Relaxed structures: ErV2Ga4

Films of ErV2Ga4 were cut with (100) or (101) faces. Each has the bulk's composition, and bare surfaces. The in-plane lattice was held at the bulk's, and all atoms relaxed.

The (100) surface of ErV2Ga4 (I4/mmm), 9.8 Å film, spin-polarized, relaxed in PBEsol:
21
Lattice="6.5411 0 0 0 5.139 0 0 0 22.1294" pbc="T T F"
Ga 1.92 0 6.509
Ga 4.621 0 6.509
Er 3.271 2.57 7.437
V 0 1.2 7.839
V 0 3.939 7.839
Ga 2.009 0 9.105
Ga 4.532 0 9.105
Ga 1.354 2.57 9.707
Ga 5.187 2.57 9.707
Er 0 0 11.065
V 3.271 1.274 11.065
V 3.271 3.865 11.065
Ga 1.354 2.57 12.423
Ga 5.187 2.57 12.423
Ga 2.009 0 13.024
Ga 4.532 0 13.024
V 0 1.2 14.29
V 0 3.939 14.29
Er 3.271 2.57 14.692
Ga 1.92 0 15.621
Ga 4.621 0 15.621
